Crystal record: In4Al3N4Sb3 (R3m)

In4Al3N4Sb3 was derived from In4Al3P4Sb3 (R3m; itself made from InP by substitution) by replacing P by N.

Structure relaxed by r2SCAN in the program VASP. Relaxed separately: PBEsol (VASP) and the machine-learned potential PET-OMAD-S.

Computing times, on virtual CPUs of a shared Intel Xeon server
Method | k-points | One run
r2SCAN (VASP) | 10×10×10 | 5.1 min on 16 CPUs
PBEsol (VASP) | 10×10×10 | 3.1 min on 12 CPUs
PET-OMAD-S | n/a | under 1 s on 1 CPU
One run is the wall time to compute the 14-atom cell from scratch, at fixed geometry with those k-points, plus any analysis of its bands, orbitals and charges, which differs between methods.

An atom moved by 1.2 Å as the cell relaxed, so its bonds may not be those that it was built with. The cell's proportions changed by 28% as it relaxed. A machine-learned potential finds that this structure, once disturbed, distorts and gains at least 35 meV per atom. The density of states is a broadened average over interpolated bands, and can be 20% or more from the value at the Fermi level itself.

Method | Formation energy (eV/atom) | Volume per atom (Å³) | Density of states within 0.4 eV of E_F (states/eV per atom)
r2SCAN | −0.093 | 20.30 | 0.19
PBEsol | −0.038 | 19.64 | 0.28
PET-OMAD-S | −0.042 | 19.19 | n/a

It has no band gap in r2SCAN.

At 0 K, PET-OMAD-S finds a vibration that is very soft or unstable.

data_In4Al3N4Sb3
_symmetry_space_group_name_H-M 'R3m'
_symmetry_Int_Tables_number 160
_cell_length_a 3.559
_cell_length_b 3.559
_cell_length_c 77.705
_cell_angle_alpha 90
_cell_angle_beta 90
_cell_angle_gamma 120
loop_
_atom_site_label
_atom_site_fract_x
_atom_site_fract_y
_atom_site_fract_z
Al1 0 0 0.9935
Al2 0 0 0.4177
Al3 0 0 0.5921
N1 0 0 0.0175
N2 0 0 0.1924
N3 0 0 0.6157
N4 0 0 0.3203
In1 0 0 0.6935
In2 0 0 0.162
In3 0 0 0.8663
In4 0 0 0.2922
Sb1 0 0 0.7303
Sb2 0 0 0.4515
Sb3 0 0 0.9051